Sn6S2SeTe3 (C2/m)

The starting structure is a calculated one from the Alexandria database (agm004635044).

The geometry is from r2SCAN (VASP, 520 eV cutoff) under symmetry constraints. Values from PBEsol (VASP) and the machine-learned potential PET-MAD-S 1.6 follow a separate relaxation.

Computing times, on virtual CPUs of a shared Intel Xeon server
Method | k-points | One run
r2SCAN (VASP) | 4×4×4 | not given
r2SCAN (GPAW) | 4×4×4 | 11 min on 8 CPUs
PBEsol (VASP) | 4×4×4 | not given
MS-PBEl (VASP) | 4×4×4 | not given
HSE06 (VASP) | 2×2×2 | not given
PET-MAD-S 1.6 | n/a | under 1 s on 1 CPU
One run is the wall time to compute the 12-atom cell from scratch, at fixed geometry with those k-points, plus any analysis of its bands, orbitals and charges, which differs between methods. Semilocal runs correct the energies, forces and stresses of HSE06 (VASP) for a coarse k-mesh, and a single run's time leaves them out.

The formation energy's elemental references include the S8 molecule.

The crystal is monoclinic (C2/m). Its primitive cell in fractional coordinates:
a, b, c = 7.514, 7.514, 7.459 Å; α, β, γ = 99.67°, 99.67°, 120.03°
S 0.8322 0.1678 0.5
S 0.1678 0.8322 0.5
Se 0.5 0.5 0.5
Sn 0.2358 0.2358 0.726
Sn 0.7642 0.7642 0.274
Sn 0.9153 0.5755 0.7268
Sn 0.0847 0.4245 0.2732
Sn 0.4245 0.0847 0.2732
Sn 0.5755 0.9153 0.7268
Te 0 0 0
Te 0.6641 0.3359 0
Te 0.3359 0.6641 0

Sn has 2 S at 2.94 to 2.96, 1 Se at 3.00 to 3.01 and 3 Te at 3.12 to 3.18 Å.

Method | Formation energy (eV/atom) | Volume per atom (Å³)
r2SCAN | −0.312 | 28.61
PBEsol | −0.359 | 27.58
PET-MAD-S 1.6 | n/a | 28.91

It has no band gap in r2SCAN.

At 0 K, PET-MAD-S 1.6 finds it unstable, with imaginary vibration at the zone centre (down to 78i cm⁻¹).